Trigonal AuCd2Ga from first principles

This crystal was built from AuIn2Ga (R3m) by replacing In by Cd.

r2SCAN: meta-GGA DFT (our DFT code), gave the structure
PBEsol: plane-wave DFT (our DFT code), relaxed for itself

Computing times, on virtual CPUs of a shared AMD EPYC server
Method | k-points | One run
r2SCAN (our DFT code) | 11×11×11 | 1.8 min on 1 CPU
r2SCAN (VASP) | 11×11×11 | not given
PBEsol (our DFT code) | 11×11×11 | 63 s on 1 CPU
MS-PBEl (VASP) | 11×11×11 | not given
r2SCAN+SOC (our DFT code) | 11×11×11 | 91 s on 2 CPUs
HSE06 (our DFT code) | 9×9×9 | 65 s on 8 CPUs
One run is the wall time to compute the 4-atom cell from scratch, at fixed geometry with those k-points, plus any analysis of its bands, orbitals and charges, which differs between methods.

A machine-learned potential finds that this structure, once disturbed, distorts and gains at least 60 meV per atom. The plasma energy is the unscreened one, from the bands' slopes on the Fermi surface, which was sampled on a fine grid of its own, and not on the k-mesh. It is not the plasmon's energy, which is shifted by transitions between bands. Among metals that have been measured, Drude fits to optical data mostly come within 10% of such values for simple and noble metals. They are up to about 40% lower for transition metals and their compounds, and lower still for strongly correlated ones. The mean over directions is a root mean square. Spin-orbit coupling can matter with Au: in tests on metals with 5d elements, it lowered the plasma energy by 5% typically and 17% at most. The product ρλ of resistivity and mean free path follows from the Fermi surface alone, which was sampled on a fine grid of its own, and not on the k-mesh. It assumes one mean free path λ for all electrons, and gives neither ρ nor λ by itself. The smaller it is, the less resistivity a thin film's or wire's surfaces add. As a guide to real films it is rough: among metals that have been measured, fits to resistivity against thickness match it for some, and are larger for most, at times tenfold. The mean over directions is a harmonic one. Spin-orbit coupling can matter with Au: in tests on W and Pt, it raised ρλ by 10 to 25%.

The crystal is trigonal (R3m). Its primitive cell in fractional coordinates:
a, b, c = 4.608, 4.608, 5.424 Å; α, β, γ = 90°, 115.14°, 120°
Ga 0.645 0.8225 0.4674
Cd 0.2128 0.6064 0.8192
Cd 0.8098 0.4049 0.2147
Au 0.012 0.006 0.0181

At 0 K, PBEsol finds almost no stiffness against one strain.

Property | r2SCAN | PBEsol
Formation energy (eV/atom) | −0.027 | −0.020
Volume per atom (Å³) | 21.73 | 21.11
Drude plasma energy (mean over directions), in eV | 7.42 | 7.40
Resistivity times mean free path, ρλ (mean over directions), in 10⁻¹⁶ Ω m² | 11.1 | 10.6

It has no band gap in r2SCAN. It has none in HSE06 either.